Relaxed structures: MgPt5Zn4

Films of MgPt5Zn4 were cut with (110) or (101) faces. Each has the bulk's composition, and bare surfaces. Indices refer to the conventional cell of the ordered crystal (P4/mmm). On the tetragonal axes of the simpler crystal in which Mg and Zn aren't told apart, (110) is of the type {110} and (101) is of the type {501}. The in-plane lattice was held at the bulk's, and all atoms relaxed.

MgPt5Zn4 (P4/mmm), relaxed in PBEsol:
{"group": "P4/mmm", "cell": {"a": 2.858, "c": 17.414}, "sites": [["Mg", "1a", 0, 0, 0], ["Pt", "1d", 0.5, 0.5, 0.5], ["Pt", "2h", 0.5, 0.5, 0.1074], ["Pt", "2h", 0.5, 0.5, 0.3029], ["Zn", "2g", 0, 0, 0.2047], ["Zn", "2g", 0, 0, 0.4015]]}

The (110) surface of MgPt5Zn4 (P4/mmm), 8.1 Å film, relaxed in r2SCAN:
40
Lattice="17.4029 0 0 0 4.068 0 0 0 19.0621" pbc="T T F"
Mg 0 2.034 6.288
Zn 3.614 2.034 6.338
Zn 13.788 2.034 6.338
Zn 6.994 2.034 6.351
Zn 10.409 2.034 6.351
Pt 1.991 0 6.601
Pt 5.314 0 6.594
Pt 8.701 0 6.581
Pt 12.089 0 6.594
Pt 15.412 0 6.601
Mg 0 0 8.464
Zn 6.998 0 8.543
Zn 10.404 0 8.543
Pt 1.833 2.034 8.499
Pt 5.289 2.034 8.511
Pt 8.701 2.034 8.509
Pt 12.114 2.034 8.511
Pt 15.57 2.034 8.499
Zn 3.583 0 8.574
Zn 13.82 0 8.574
Zn 3.583 2.034 10.488
Zn 6.998 2.034 10.519
Zn 10.404 2.034 10.519
Zn 13.82 2.034 10.488
Pt 1.833 0 10.563
Pt 5.289 0 10.552
Pt 8.701 0 10.553
Pt 12.114 0 10.552
Pt 15.57 0 10.563
Mg 0 2.034 10.598
Pt 1.991 2.034 12.461
Pt 5.314 2.034 12.468
Pt 8.701 2.034 12.481
Pt 12.089 2.034 12.468
Pt 15.412 2.034 12.461
Zn 3.614 0 12.724
Zn 6.994 0 12.711
Zn 10.409 0 12.711
Zn 13.788 0 12.724
Mg 0 0 12.774

The (110) surface of MgPt5Zn4 (P4/mmm), 8.1 Å film, relaxed in PBEsol:
40
Lattice="17.4135 0 0 0 4.0414 0 0 0 19.0621" pbc="T T F"
Mg 0 2.021 6.291
Zn 3.62 2.021 6.358
Zn 6.998 2.021 6.372
Zn 10.415 2.021 6.372
Zn 13.793 2.021 6.358
Pt 1.998 0 6.619
Pt 5.314 0 6.613
Pt 8.707 0 6.601
Pt 12.1 0 6.613
Pt 15.416 0 6.619
Mg 0 0 8.47
Zn 7.005 0 8.549
Zn 10.409 0 8.549
Pt 1.846 2.021 8.505
Pt 5.299 2.021 8.516
Pt 8.707 2.021 8.515
Pt 12.115 2.021 8.516
Pt 15.567 2.021 8.505
Zn 3.592 0 8.582
Zn 13.822 0 8.582
Pt 5.299 0 10.546
Pt 8.707 0 10.547
Pt 12.115 0 10.546
Zn 3.592 2.021 10.48
Zn 7.005 2.021 10.513
Zn 10.409 2.021 10.513
Zn 13.822 2.021 10.48
Pt 1.846 0 10.557
Pt 15.567 0 10.557
Mg 0 2.021 10.592
Pt 1.998 2.021 12.443
Pt 5.314 2.021 12.449
Pt 12.1 2.021 12.449
Pt 15.416 2.021 12.443
Pt 8.707 2.021 12.461
Zn 3.62 0 12.704
Zn 6.998 0 12.69
Zn 10.415 0 12.69
Zn 13.793 0 12.704
Mg 0 0 12.771

The (101) surface of MgPt5Zn4 (P4/mmm), 8.5 Å film, relaxed in r2SCAN:
30
Lattice="17.639 0 0 0 2.8765 0 0 0 20.9045" pbc="T T F"
Zn 10.258 0 6.596
Pt 1.52 1.438 6.631
Zn 13.696 0 7.179
Pt 5.032 1.438 7.199
Mg 17.124 0 7.492
Pt 8.475 1.438 7.669
Zn 3.092 0 8.072
Pt 11.784 1.438 8.106
Zn 6.524 0 8.666
Pt 15.164 1.438 8.691
Pt 1.138 1.438 9.348
Zn 9.853 0 9.37
Zn 13.215 0 9.899
Pt 4.477 1.438 9.912
Mg 16.714 0 10.452
Pt 7.894 1.438 10.452
Zn 2.574 0 11.005
Pt 11.311 1.438 10.993
Zn 5.935 0 11.535
Pt 14.651 1.438 11.557
Zn 9.265 0 12.239
Pt 0.624 1.438 12.214
Zn 12.696 0 12.833
Pt 4.005 1.438 12.798
Pt 7.314 1.438 13.236
Mg 16.303 0 13.413
Zn 2.093 0 13.725
Pt 10.757 1.438 13.706
Zn 5.531 0 14.308
Pt 14.269 1.438 14.274

The (101) surface of MgPt5Zn4 (P4/mmm), 8.5 Å film, relaxed in PBEsol:
30
Lattice="17.6465 0 0 0 2.8577 0 0 0 20.9045" pbc="T T F"
Zn 10.211 0 6.605
Pt 1.58 1.429 6.686
Zn 13.688 0 7.175
Pt 5.021 1.429 7.224
Mg 17.155 0 7.503
Pt 8.408 1.429 7.666
Pt 11.764 1.429 8.093
Zn 3.113 0 8.151
Zn 6.492 0 8.708
Pt 15.164 1.429 8.69
Zn 9.829 0 9.332
Pt 1.151 1.429 9.379
Zn 13.208 0 9.867
Pt 4.501 1.429 9.956
Mg 16.721 0 10.452
Pt 7.898 1.429 10.452
Pt 11.294 1.429 10.949
Zn 2.588 0 11.038
Pt 14.645 1.429 11.525
Zn 5.966 0 11.573
Zn 9.303 0 12.197
Pt 0.631 1.429 12.214
Zn 12.682 0 12.754
Pt 4.031 1.429 12.812
Pt 7.387 1.429 13.239
Mg 16.287 0 13.402
Zn 2.107 0 13.729
Pt 10.775 1.429 13.68
Pt 14.216 1.429 14.218
Zn 5.585 0 14.299
